Relaxed structures: Mo2STe3

One point defect at a time was put into Mo2STe3: Te vacancy (site 2 of 3); H interstitial. The perfect cell has 24 atoms. Its lattice was held, and the atoms relaxed.

A neutral H interstitial in Mo2STe3 (P3m1), 24-atom cell, spin-polarized, relaxed in rev-vdW-DF2 (VASP):
{"group": "P3m1", "cell": {"a": 6.879, "c": 13.618}, "sites": [["H", "1a", 0, 0, 0.7588], ["Mo", "1b", "1/3", "2/3", 0.2307], ["Mo", "1c", "2/3", "1/3", 0.7582], ["Mo", "3d", 0.1635, 0.3269, 0.7582], ["Mo", "3d", 0.3334, 0.1667, 0.2308], ["S", "1c", "2/3", "1/3", 0.1249], ["S", "3d", 0.1666, 0.3333, 0.1247], ["Te", "1b", "1/3", "2/3", 0.6232], ["Te", "1b", "1/3", "2/3", 0.8937], ["Te", "1c", "2/3", "1/3", 0.3689], ["Te", "3d", 0.1667, 0.3334, 0.3689], ["Te", "3d", 0.3377, 0.1689, 0.6185], ["Te", "3d", 0.3377, 0.1689, 0.8984]]}
